Computed properties of MnRh2TeO8 (P2/m)

The starting structure is a calculated one from the Alexandria database (agm004900900).

The geometry is from r2SCAN (VASP, 520 eV cutoff) under symmetry constraints. Single-point runs followed with OFR2 (VASP). Values from PBEsol (VASP) follow a separate relaxation.

Computing times, on virtual CPUs of a shared Intel Xeon server
Method | k-points | One run
r2SCAN (VASP) | 7×5×7 | not given
r2SCAN (GPAW) | 7×5×7 | 16 min on 8 CPUs
PBEsol (VASP) | 7×5×7 | not given
OFR2 (VASP) | 7×5×7 | not given
HSE06 (VASP) | 4×3×4 | not given
PBEsol+DMFT (w2dynamics) | 8×8×6 | not given
One run is the wall time to compute the 12-atom cell from scratch, at fixed geometry with those k-points, plus any analysis of its bands, orbitals and charges, which differs between methods. DMFT's k-points and times are for primitive cells, which can have fewer atoms, and one run covers its bands and all the iterations of its loop.

r2SCAN tends to overstate a metal's moments. r2SCAN often misses the gap of magnetic compounds like this one. The formation energy's elemental references include antiferromagnetic fcc Mn. OFR2 is an orbital-free form of r2SCAN, made for metals, which takes the density's Laplacian in place of the kinetic energy density. The density of states is a broadened average over interpolated bands, and can be 20% or more from the value at the Fermi level itself. The spins were started parallel, and another order may lie lower.

The crystal is monoclinic (P2/m). Its primitive cell in extended XYZ format, in Å:
12
Lattice="4.4787 0 -0.018 0 6.1436 0 -0.0533 0 4.5868" pbc="T T T"
O 1.21 0 1.468
O 3.215 0 3.101
O 1.222 3.072 1.479
O 3.203 3.072 3.09
O 0.891 1.542 3.806
O 3.535 4.602 0.762
O 3.535 1.542 0.762
O 0.891 4.602 3.806
Mn 0 0 0
Rh 2.213 1.5 2.284
Rh 2.213 4.644 2.284
Te 0 3.072 0

Property | Method and value
Formation energy (eV/atom) | r2SCAN gives −1.262
Spin moment per atom (μB) | r2SCAN gives 0.26, PBEsol gives 0.18, OFR2 gives 0.25
Volume per atom (Å³) | r2SCAN gives 10.52
Density of states within 0.4 eV of E_F (states/eV per atom) | r2SCAN gives 0.32, PBEsol gives 0.42, OFR2 gives 0.38

It has no band gap in r2SCAN, and the states at the Fermi level are mainly Rh d and O p. Dynamical mean-field theory (PBEsol+DMFT in w2dynamics; U = 6.8 eV and J = 0.76 eV on Mn d; U = 4.5 eV and J = 0.67 eV on Rh d; a static U of 8 eV on O p and 2 eV on Te p) describes the paramagnet at 600 K. Such results depend on U and J, and a gap is typically 0.6 eV off. The paramagnet is an insulator, whose states are 64% Mn and Rh d just below the gap and 58% just above. It has a gap of about 0.9 eV and unscreened d moments of up to 3.0 μB.

The machine-learned potential MACE-MPA-0 relaxes the crystal into a higher symmetry, or very nearly so.